Ir5Ni4 (I4/mmm)

Ir5Ni4 was built from Co5Ni4 (I4/mmm) by replacing Co by Ir.

VASP relaxed the cell in r2SCAN, with PBE PAW potentials (Ni, Ir), a 450 eV cutoff, Gaussian smearing of 0.1 eV. That geometry also served for OFR2 (VASP). A copy was also relaxed with PBEsol (VASP) and the machine-learned potential SevenNet-l3i5.

Computing times, on virtual CPUs of a shared Intel Xeon server
Method | k-points | One run
r2SCAN (VASP) | 10×10×10 | not given
r2SCAN (GPAW) | 10×10×10 | 24 min on 8 CPUs
PBEsol (VASP) | 10×10×10 | not given
OFR2 (VASP) | 10×10×10 | not given
SevenNet-l3i5 | n/a | under 1 s on 1 CPU
One run is the wall time to compute the 9-atom cell from scratch, at fixed geometry with those k-points, plus any analysis of its bands, orbitals and charges, which differs between methods.

r2SCAN tends to overstate a metal's moments. OFR2 is an orbital-free form of r2SCAN, made for metals, which takes the density's Laplacian in place of the kinetic energy density. The density of states is a broadened average over interpolated bands, and can be 20% or more from the value at the Fermi level itself. The spins were started parallel, and another order may lie lower.

The crystal is tetragonal (I4/mmm). Its primitive cell in extended XYZ format, in Å:
9
Lattice="1.8798 0 5.5654 1.8798 0 -5.5654 -1.8798 5.5654 0" pbc="T T T"
Ir 0 0 0
Ir 0 3.69 0
Ir 1.88 1.875 0
Ir 1.88 0 -1.875
Ir 1.88 0 1.875
Ni 0 1.868 -1.868
Ni 0 3.697 -3.697
Ni 0 1.868 1.868
Ni 0 3.697 3.697

At 0 K, SevenNet-l3i5 finds no imaginary vibration in a supercell of 72 atoms. In r2SCAN it is unstable against its elements.

Property | Method and value
Formation energy (eV/atom) | r2SCAN gives 0.070, PBEsol gives 0.078, SevenNet-l3i5 gives 0.027
Spin moment per atom (μB) | r2SCAN gives 0.56, PBEsol gives 0.13, OFR2 gives 0.36
Volume per atom (Å³) | r2SCAN gives 12.94, PBEsol gives 12.68, SevenNet-l3i5 gives 13.09
Bulk modulus (GPa) | SevenNet-l3i5 gives 248
Density of states at E_F (states/eV per atom) | r2SCAN gives 1.01, PBEsol gives 1.63, OFR2 gives 1.42

It has no band gap in r2SCAN, and the states at the Fermi level are mainly Ir d and Ni d.